Relaxed structures: Fe6GaSn

In Fe6GaSn, the spins of the Fe atoms were started parallel, alternating in sign from one plane of Fe to the next, or absent. The atoms, the lattice and the sizes of the moments relaxed in each state.

Fe6GaSn (P-6m2), spins alternating (0001) planes, relaxed in PBEsol (VASP):
{"group": "P-6m2", "cell": {"a": 5.126, "c": 4.271}, "sites": [["Fe", "3j", 0.3276, 0.1638, 0], ["Fe", "3k", 0.1547, 0.3095, 0.5], ["Ga", "1f", "2/3", "1/3", 0.5], ["Sn", "1c", "1/3", "2/3", 0]]}

Fe6GaSn (P-6m2), no spin, relaxed in PBEsol (VASP):
{"group": "P-6m2", "cell": {"a": 5.147, "c": 4.044}, "sites": [["Fe", "3j", 0.3297, 0.1649, 0], ["Fe", "3k", 0.5149, 0.0297, 0.5], ["Ga", "1b", 0, 0, 0.5], ["Sn", "1c", "1/3", "2/3", 0]]}
